Computed properties of Ru6GeAs (R-3m)

Ru6GeAs was built from Ru6GeSi (R-3m; itself made from Mn3Ge by substitution) by replacing Si by As.

PBEsol: plane-wave DFT (GPAW), gave the structure
PET-OMat-S: machine-learned potential, relaxed for itself

Computing times, on virtual CPUs of a shared server
Method | k-points | One run
PBEsol (GPAW) | 10×10×10 | 4 min on 8 CPUs
LAK (VASP) | 10×10×10 | not given
PET-OMat-S | n/a | under 1 s on 1 CPU
One run is the wall time to compute the 8-atom cell from scratch, at fixed geometry with those k-points, plus any analysis of its bands, orbitals and charges, which differs between methods.

A machine-learned potential finds that this structure, once disturbed, distorts and gains at least 67 meV per atom. The density of states is a broadened average over interpolated bands, and can be 20% or more from the value at the Fermi level itself. The k-mesh alone can make changes of about 3% in the density of states, so its trend here is hardly resolved.

data_Ru6GeAs
_symmetry_space_group_name_H-M 'R-3m'
_symmetry_Int_Tables_number 166
_cell_length_a 4.254
_cell_length_b 4.254
_cell_length_c 21.164
_cell_angle_alpha 90
_cell_angle_beta 90
_cell_angle_gamma 120
loop_
_atom_site_label
_atom_site_fract_x
_atom_site_fract_y
_atom_site_fract_z
As1 0 0 0.5
Ge1 0 0 0
Ru1 0 0 0.3878
Ru2 0 0 0.1319
Ru3 0 0 0.2653

Method | Formation energy (eV/atom) | Volume per atom (Å³) | Density of states at E_F (states/eV per atom)
PBEsol | 0.181 | 13.82 | 1.16
PET-OMat-S | 0.194 | 14.33 | n/a

It has no band gap in PBEsol, and the states at the Fermi level are mainly Ru d.

At 0 K, PET-OMat-S finds it unstable against strain. In PBEsol it is unstable against its elements.